Relaxed structures: B6P5N

In B6P5N, every P atom was replaced by As or Sb. Each began in the structure of B6P5N, and the atoms and the lattice relaxed within its symmetry.

B6As5N (P31m), held on the lattice of B6P5N, relaxed in PBE (VASP):
{"group": "P31m", "cell": {"a": 5.365, "c": 5.134}, "sites": [["As", "2b", "1/3", "2/3", 0.625], ["As", "3c", 0, 0.6846, 0.1229], ["B", "1a", 0, 0, 0.9243], ["B", "2b", "1/3", "2/3", 0.0095], ["B", "3c", 0, 0.728, 0.513], ["N", "1a", 0, 0, 0.619]]}
